Relaxed structures: Nb2WAlC2

In Nb2WAlC2, one Al atom in 8 was replaced by Fe, In or Sn. All runs used one cell of 48 atoms, in which the atoms and the lattice relaxed.

Nb2WAlC2 (P63mc), relaxed in PBEsol:
{"group": "P6_3mc", "cell": {"a": 3.063, "c": 18.929}, "sites": [["Al", "2a", 0, 0, 0.247], ["C", "2b", "1/3", "2/3", 0.572], ["C", "2b", "1/3", "2/3", 0.9317], ["Nb", "2a", 0, 0, 0.0008], ["Nb", "2b", "1/3", "2/3", 0.3658], ["W", "2b", "1/3", "2/3", 0.1328]]}

Nb2WAlC2 (P63mc), relaxed in r2SCAN+rVV10:
{"group": "P6_3mc", "cell": {"a": 3.074, "c": 18.989}, "sites": [["Al", "2a", 0, 0, 0.2466], ["C", "2b", "1/3", "2/3", 0.5723], ["C", "2b", "1/3", "2/3", 0.9318], ["Nb", "2a", 0, 0, 0.0009], ["Nb", "2b", "1/3", "2/3", 0.3652], ["W", "2b", "1/3", "2/3", 0.133]]}

Nb2WAlC2 (P63mc), relaxed in HSE06:
{"group": "P6_3mc", "cell": {"a": 3.065, "c": 18.941}, "sites": [["Al", "2a", 0, 0, 0.2467], ["C", "2b", "1/3", "2/3", 0.0719], ["C", "2b", "1/3", "2/3", 0.4321], ["Nb", "2a", 0, 0, 0.001], ["Nb", "2b", "1/3", "2/3", 0.8658], ["W", "2b", "1/3", "2/3", 0.6324]]}

Fe substituting for Al in Nb2WAlC2 (P63mc), 1 in 8, spin-polarized, relaxed in r2SCAN:
{"group": "P3m1", "cell": {"a": 6.151, "c": 19.043}, "sites": [["Al", "1a", 0, 0, 0.2534], ["Al", "3d", 0.0004, 0.5002, 0.2533], ["Al", "3d", 0.0023, 0.5011, 0.7532], ["C", "1b", "1/3", "2/3", 0.5686], ["C", "1b", "1/3", "2/3", 0.9271], ["C", "1c", "2/3", "1/3", 0.0681], ["C", "1c", "2/3", "1/3", 0.4277], ["C", "3d", 0.1665, 0.333, 0.4278], ["C", "3d", 0.1666, 0.3332, 0.068], ["C", "3d", 0.3337, 0.1668, 0.5682], ["C", "3d", 0.3339, 0.1669, 0.9279], ["Fe", "1a", 0, 0, 0.7528], ["Nb", "1a", 0, 0, 0.4999], ["Nb", "1a", 0, 0, 0.999], ["Nb", "1b", "1/3", "2/3", 0.1349], ["Nb", "1c", "2/3", "1/3", 0.6342], ["Nb", "3d", 0.1656, 0.3313, 0.6345], ["Nb", "3d", 0.3334, 0.1667, 0.1349], ["Nb", "3d", 0.5, 0, 0.4995], ["Nb", "3d", 0.5, 0.0001, 0.9987], ["W", "1b", "1/3", "2/3", 0.3667], ["W", "1c", "2/3", "1/3", 0.8671], ["W", "3d", 0.1649, 0.3297, 0.8673], ["W", "3d", 0.3336, 0.1668, 0.3667]]}

Fe substituting for Al in Nb2WAlC2 (P63mc), 1 in 8, spin-polarized, relaxed in PBEsol:
{"group": "P3m1", "cell": {"a": 6.115, "c": 18.929}, "sites": [["Al", "1a", 0, 0, 0.253], ["Al", "3d", 0.0003, 0.5001, 0.253], ["Al", "3d", 0.5001, 0.0002, 0.7527], ["C", "1b", "1/3", "2/3", 0.5694], ["C", "1b", "1/3", "2/3", 0.9267], ["C", "1c", "2/3", "1/3", 0.0681], ["C", "1c", "2/3", "1/3", 0.4282], ["C", "3d", 0.1665, 0.3331, 0.4283], ["C", "3d", 0.1666, 0.3332, 0.068], ["C", "3d", 0.3336, 0.1668, 0.5688], ["C", "3d", 0.3339, 0.1669, 0.9279], ["Fe", "1a", 0, 0, 0.7534], ["Nb", "1a", 0, 0, 0.5004], ["Nb", "1a", 0, 0, 0.9986], ["Nb", "1b", "1/3", "2/3", 0.1345], ["Nb", "1c", "2/3", "1/3", 0.6336], ["Nb", "3d", 0.0001, 0.5, 0.9987], ["Nb", "3d", 0.1654, 0.3308, 0.6348], ["Nb", "3d", 0.3335, 0.1668, 0.1344], ["Nb", "3d", 0.5, 0.0001, 0.4998], ["W", "1b", "1/3", "2/3", 0.3668], ["W", "1c", "2/3", "1/3", 0.8674], ["W", "3d", 0.1642, 0.3283, 0.8667], ["W", "3d", 0.3337, 0.1669, 0.367]]}

Fe substituting for Al in Nb2WAlC2 (P63mc), 1 in 8, spin-polarized, relaxed in r2SCAN+rVV10:
{"group": "P3m1", "cell": {"a": 6.139, "c": 19.011}, "sites": [["Al", "1a", 0, 0, 0.2533], ["Al", "3d", 0.0004, 0.5002, 0.2533], ["Al", "3d", 0.0021, 0.5011, 0.7531], ["C", "1b", "1/3", "2/3", 0.5687], ["C", "1b", "1/3", "2/3", 0.9271], ["C", "1c", "2/3", "1/3", 0.0681], ["C", "1c", "2/3", "1/3", 0.4277], ["C", "3d", 0.1665, 0.333, 0.4279], ["C", "3d", 0.1666, 0.3333, 0.068], ["C", "3d", 0.3337, 0.1668, 0.5683], ["C", "3d", 0.3338, 0.1669, 0.9279], ["Fe", "1a", 0, 0, 0.7527], ["Nb", "1a", 0, 0, 0.4999], ["Nb", "1a", 0, 0, 0.999], ["Nb", "1b", "1/3", "2/3", 0.135], ["Nb", "1c", "2/3", "1/3", 0.6343], ["Nb", "3d", 0.1656, 0.3313, 0.6347], ["Nb", "3d", 0.3334, 0.1667, 0.1351], ["Nb", "3d", 0.5, 0, 0.4995], ["Nb", "3d", 0.5, 0.0001, 0.9987], ["W", "1b", "1/3", "2/3", 0.3666], ["W", "1c", "2/3", "1/3", 0.867], ["W", "3d", 0.1649, 0.3297, 0.8672], ["W", "3d", 0.3336, 0.1668, 0.3666]]}

Fe substituting for Al in Nb2WAlC2 (P63mc), 1 in 8, spin-polarized, relaxed in HSE06:
{"group": "P3m1", "cell": {"a": 6.12, "c": 18.991}, "sites": [["Al", "1a", 0, 0, 0.2533], ["Al", "3d", 0.0002, 0.5001, 0.2532], ["Al", "3d", 0.0026, 0.5013, 0.7531], ["C", "1b", "1/3", "2/3", 0.568], ["C", "1b", "1/3", "2/3", 0.9281], ["C", "1c", "2/3", "1/3", 0.0678], ["C", "1c", "2/3", "1/3", 0.4281], ["C", "3d", 0.1665, 0.333, 0.4282], ["C", "3d", 0.1667, 0.3334, 0.0679], ["C", "3d", 0.3335, 0.1667, 0.9287], ["C", "3d", 0.3335, 0.1668, 0.5676], ["Fe", "1a", 0, 0, 0.752], ["Nb", "1a", 0, 0, 0.4995], ["Nb", "1a", 0, 0, 0.9993], ["Nb", "1b", "1/3", "2/3", 0.1345], ["Nb", "1c", "2/3", "1/3", 0.6335], ["Nb", "3d", 0.1657, 0.3315, 0.6336], ["Nb", "3d", 0.3334, 0.1667, 0.1346], ["Nb", "3d", 0.5, 0, 0.4992], ["Nb", "3d", 0.5, 0, 0.9987], ["W", "1b", "1/3", "2/3", 0.3671], ["W", "1c", "2/3", "1/3", 0.8678], ["W", "3d", 0.1655, 0.3309, 0.8684], ["W", "3d", 0.3337, 0.1668, 0.3671]]}

In substituting for Al in Nb2WAlC2 (P63mc), 1 in 8, relaxed in r2SCAN:
{"group": "P3m1", "cell": {"a": 6.17, "c": 19.106}, "sites": [["Al", "1a", 0, 0, 0.2534], ["Al", "3d", 0.0004, 0.5002, 0.2534], ["Al", "3d", 0.0048, 0.5024, 0.7536], ["C", "1b", "1/3", "2/3", 0.566], ["C", "1b", "1/3", "2/3", 0.931], ["C", "1c", "2/3", "1/3", 0.0691], ["C", "1c", "2/3", "1/3", 0.4265], ["C", "3d", 0.1665, 0.3329, 0.0692], ["C", "3d", 0.1666, 0.3332, 0.4266], ["C", "3d", 0.3338, 0.1669, 0.5665], ["C", "3d", 0.3345, 0.1672, 0.9289], ["In", "1a", 0, 0, 0.7526], ["Nb", "1a", 0, 0, 0.0002], ["Nb", "1a", 0, 0, 0.4976], ["Nb", "1b", "1/3", "2/3", 0.1353], ["Nb", "1c", "2/3", "1/3", 0.6336], ["Nb", "3d", 0.0003, 0.5001, 0.0004], ["Nb", "3d", 0.1678, 0.3357, 0.6317], ["Nb", "3d", 0.333, 0.1665, 0.1355], ["Nb", "3d", 0.5002, 0.0004, 0.4978], ["W", "1b", "1/3", "2/3", 0.3665], ["W", "1c", "2/3", "1/3", 0.8672], ["W", "3d", 0.1705, 0.341, 0.8704], ["W", "3d", 0.333, 0.1665, 0.3661]]}

In substituting for Al in Nb2WAlC2 (P63mc), 1 in 8, relaxed in PBEsol:
{"group": "P3m1", "cell": {"a": 6.134, "c": 19.016}, "sites": [["Al", "1a", 0, 0, 0.253], ["Al", "3d", 0.0004, 0.5002, 0.253], ["Al", "3d", 0.0034, 0.5017, 0.7532], ["C", "1b", "1/3", "2/3", 0.5662], ["C", "1b", "1/3", "2/3", 0.9311], ["C", "1c", "2/3", "1/3", 0.0693], ["C", "1c", "2/3", "1/3", 0.4268], ["C", "3d", 0.1665, 0.3329, 0.0693], ["C", "3d", 0.1666, 0.3332, 0.427], ["C", "3d", 0.3338, 0.1669, 0.5668], ["C", "3d", 0.3343, 0.1672, 0.9293], ["In", "1a", 0, 0, 0.7522], ["Nb", "1a", 0, 0, 0.0003], ["Nb", "1a", 0, 0, 0.4979], ["Nb", "1b", "1/3", "2/3", 0.1349], ["Nb", "1c", "2/3", "1/3", 0.6331], ["Nb", "3d", 0.1677, 0.3355, 0.6314], ["Nb", "3d", 0.3331, 0.1665, 0.1351], ["Nb", "3d", 0.5, 0, 0.0006], ["Nb", "3d", 0.5002, 0.0005, 0.498], ["W", "1b", "1/3", "2/3", 0.3666], ["W", "1c", "2/3", "1/3", 0.8677], ["W", "3d", 0.1699, 0.3397, 0.8703], ["W", "3d", 0.333, 0.1665, 0.3663]]}

In substituting for Al in Nb2WAlC2 (P63mc), 1 in 8, relaxed in r2SCAN+rVV10:
{"group": "P3m1", "cell": {"a": 6.157, "c": 19.073}, "sites": [["Al", "1a", 0, 0, 0.2533], ["Al", "3d", 0.0004, 0.5002, 0.2534], ["Al", "3d", 0.0048, 0.5024, 0.7535], ["C", "1b", "1/3", "2/3", 0.5661], ["C", "1b", "1/3", "2/3", 0.931], ["C", "1c", "2/3", "1/3", 0.0692], ["C", "1c", "2/3", "1/3", 0.4265], ["C", "3d", 0.1664, 0.3329, 0.0692], ["C", "3d", 0.1666, 0.3332, 0.4266], ["C", "3d", 0.3338, 0.1669, 0.5666], ["C", "3d", 0.3345, 0.1672, 0.9289], ["In", "1a", 0, 0, 0.7526], ["Nb", "1a", 0, 0, 0.0001], ["Nb", "1a", 0, 0, 0.4976], ["Nb", "1b", "1/3", "2/3", 0.1354], ["Nb", "1c", "2/3", "1/3", 0.6338], ["Nb", "3d", 0.0003, 0.5001, 0.0004], ["Nb", "3d", 0.1678, 0.3356, 0.6319], ["Nb", "3d", 0.333, 0.1665, 0.1356], ["Nb", "3d", 0.5002, 0.0004, 0.4979], ["W", "1b", "1/3", "2/3", 0.3664], ["W", "1c", "2/3", "1/3", 0.8671], ["W", "3d", 0.1705, 0.341, 0.8702], ["W", "3d", 0.3329, 0.1665, 0.366]]}

In substituting for Al in Nb2WAlC2 (P63mc), 1 in 8, relaxed in HSE06:
{"group": "P3m1", "cell": {"a": 6.138, "c": 19.042}, "sites": [["Al", "1a", 0, 0, 0.2533], ["Al", "3d", 0.0003, 0.5001, 0.2533], ["Al", "3d", 0.004, 0.502, 0.7534], ["C", "1b", "1/3", "2/3", 0.5657], ["C", "1b", "1/3", "2/3", 0.9314], ["C", "1c", "2/3", "1/3", 0.0689], ["C", "1c", "2/3", "1/3", 0.427], ["C", "3d", 0.1665, 0.3329, 0.0689], ["C", "3d", 0.1666, 0.3332, 0.4271], ["C", "3d", 0.3338, 0.1669, 0.5662], ["C", "3d", 0.3345, 0.1673, 0.9295], ["In", "1a", 0, 0, 0.7525], ["Nb", "1a", 0, 0, 0.0001], ["Nb", "1a", 0, 0, 0.4975], ["Nb", "1b", "1/3", "2/3", 0.1349], ["Nb", "1c", "2/3", "1/3", 0.6329], ["Nb", "3d", 0.0004, 0.5002, 0.0004], ["Nb", "3d", 0.1678, 0.3355, 0.6312], ["Nb", "3d", 0.3329, 0.1665, 0.135], ["Nb", "3d", 0.5002, 0.0003, 0.4977], ["W", "1b", "1/3", "2/3", 0.3669], ["W", "1c", "2/3", "1/3", 0.8679], ["W", "3d", 0.1703, 0.3406, 0.8709], ["W", "3d", 0.3329, 0.1665, 0.3666]]}

Sn substituting for Al in Nb2WAlC2 (P63mc), 1 in 8, relaxed in r2SCAN:
{"group": "P3m1", "cell": {"a": 6.178, "c": 19.052}, "sites": [["Al", "1a", 0, 0, 0.2534], ["Al", "3d", 0.0004, 0.5002, 0.2535], ["Al", "3d", 0.0029, 0.5014, 0.7536], ["C", "1b", "1/3", "2/3", 0.5666], ["C", "1b", "1/3", "2/3", 0.9295], ["C", "1c", "2/3", "1/3", 0.0691], ["C", "1c", "2/3", "1/3", 0.4265], ["C", "3d", 0.1665, 0.333, 0.0691], ["C", "3d", 0.1666, 0.3333, 0.4268], ["C", "3d", 0.3338, 0.1669, 0.5669], ["C", "3d", 0.3346, 0.1673, 0.9285], ["Nb", "1a", 0, 0, 0.4977], ["Nb", "1a", 0, 0, 0.9999], ["Nb", "1b", "1/3", "2/3", 0.1351], ["Nb", "1c", "2/3", "1/3", 0.6341], ["Nb", "3d", 0.1675, 0.3349, 0.6326], ["Nb", "3d", 0.3332, 0.1666, 0.1352], ["Nb", "3d", 0.5001, 0.0001, 0.0002], ["Nb", "3d", 0.5004, 0.0009, 0.498], ["Sn", "1a", 0, 0, 0.7526], ["W", "1b", "1/3", "2/3", 0.3668], ["W", "1c", "2/3", "1/3", 0.8674], ["W", "3d", 0.1688, 0.3375, 0.8695], ["W", "3d", 0.3332, 0.1666, 0.3665]]}

Sn substituting for Al in Nb2WAlC2 (P63mc), 1 in 8, relaxed in PBEsol:
{"group": "P3m1", "cell": {"a": 6.142, "c": 18.965}, "sites": [["Al", "1a", 0, 0, 0.253], ["Al", "3d", 0.0003, 0.5001, 0.2531], ["Al", "3d", 0.0013, 0.5007, 0.7532], ["C", "1b", "1/3", "2/3", 0.5667], ["C", "1b", "1/3", "2/3", 0.9297], ["C", "1c", "2/3", "1/3", 0.0693], ["C", "1c", "2/3", "1/3", 0.4269], ["C", "3d", 0.1665, 0.3331, 0.0692], ["C", "3d", 0.1666, 0.3332, 0.4271], ["C", "3d", 0.3337, 0.1669, 0.567], ["C", "3d", 0.3343, 0.1672, 0.929], ["Nb", "1a", 0, 0, 0.0001], ["Nb", "1a", 0, 0, 0.498], ["Nb", "1b", "1/3", "2/3", 0.1347], ["Nb", "1c", "2/3", "1/3", 0.6334], ["Nb", "3d", 0.1674, 0.3348, 0.6323], ["Nb", "3d", 0.3333, 0.1666, 0.1348], ["Nb", "3d", 0.5001, 0.0002, 0.0004], ["Nb", "3d", 0.5004, 0.0007, 0.4981], ["Sn", "1a", 0, 0, 0.7522], ["W", "1b", "1/3", "2/3", 0.3669], ["W", "1c", "2/3", "1/3", 0.8679], ["W", "3d", 0.1682, 0.3365, 0.8695], ["W", "3d", 0.3332, 0.1666, 0.3667]]}

Sn substituting for Al in Nb2WAlC2 (P63mc), 1 in 8, relaxed in r2SCAN+rVV10:
{"group": "P3m1", "cell": {"a": 6.166, "c": 19.02}, "sites": [["Al", "1a", 0, 0, 0.2534], ["Al", "3d", 0.0003, 0.5002, 0.2534], ["Al", "3d", 0.0029, 0.5014, 0.7536], ["C", "1b", "1/3", "2/3", 0.5666], ["C", "1b", "1/3", "2/3", 0.9295], ["C", "1c", "2/3", "1/3", 0.0691], ["C", "1c", "2/3", "1/3", 0.4266], ["C", "3d", 0.1665, 0.333, 0.0691], ["C", "3d", 0.1666, 0.3333, 0.4268], ["C", "3d", 0.3337, 0.1669, 0.5669], ["C", "3d", 0.3346, 0.1673, 0.9285], ["Nb", "1a", 0, 0, 0.4977], ["Nb", "1a", 0, 0, 0.9998], ["Nb", "1b", "1/3", "2/3", 0.1352], ["Nb", "1c", "2/3", "1/3", 0.6342], ["Nb", "3d", 0.1674, 0.3349, 0.6328], ["Nb", "3d", 0.3332, 0.1666, 0.1354], ["Nb", "3d", 0.5, 0, 0.0002], ["Nb", "3d", 0.5004, 0.0008, 0.498], ["Sn", "1a", 0, 0, 0.7526], ["W", "1b", "1/3", "2/3", 0.3667], ["W", "1c", "2/3", "1/3", 0.8672], ["W", "3d", 0.1687, 0.3374, 0.8693], ["W", "3d", 0.3332, 0.1666, 0.3664]]}

Sn substituting for Al in Nb2WAlC2 (P63mc), 1 in 8, relaxed in HSE06:
{"group": "P3m1", "cell": {"a": 6.146, "c": 18.984}, "sites": [["Al", "1a", 0, 0, 0.2533], ["Al", "3d", 0.0001, 0.5001, 0.2534], ["Al", "3d", 0.0016, 0.5008, 0.7534], ["C", "1b", "1/3", "2/3", 0.5665], ["C", "1b", "1/3", "2/3", 0.9298], ["C", "1c", "2/3", "1/3", 0.0687], ["C", "1c", "2/3", "1/3", 0.4272], ["C", "3d", 0.1665, 0.3331, 0.0688], ["C", "3d", 0.1666, 0.3333, 0.4273], ["C", "3d", 0.3337, 0.1668, 0.5665], ["C", "3d", 0.3346, 0.1673, 0.9292], ["Nb", "1a", 0, 0, 0.4976], ["Nb", "1a", 0, 0, 0.9998], ["Nb", "1b", "1/3", "2/3", 0.1347], ["Nb", "1c", "2/3", "1/3", 0.6333], ["Nb", "3d", 0.0003, 0.5002, 0.0002], ["Nb", "3d", 0.1672, 0.3345, 0.6322], ["Nb", "3d", 0.3332, 0.1666, 0.1347], ["Nb", "3d", 0.5002, 0.0004, 0.4978], ["Sn", "1a", 0, 0, 0.7525], ["W", "1b", "1/3", "2/3", 0.3673], ["W", "1c", "2/3", "1/3", 0.8682], ["W", "3d", 0.1683, 0.3366, 0.8699], ["W", "3d", 0.3332, 0.1666, 0.3671]]}
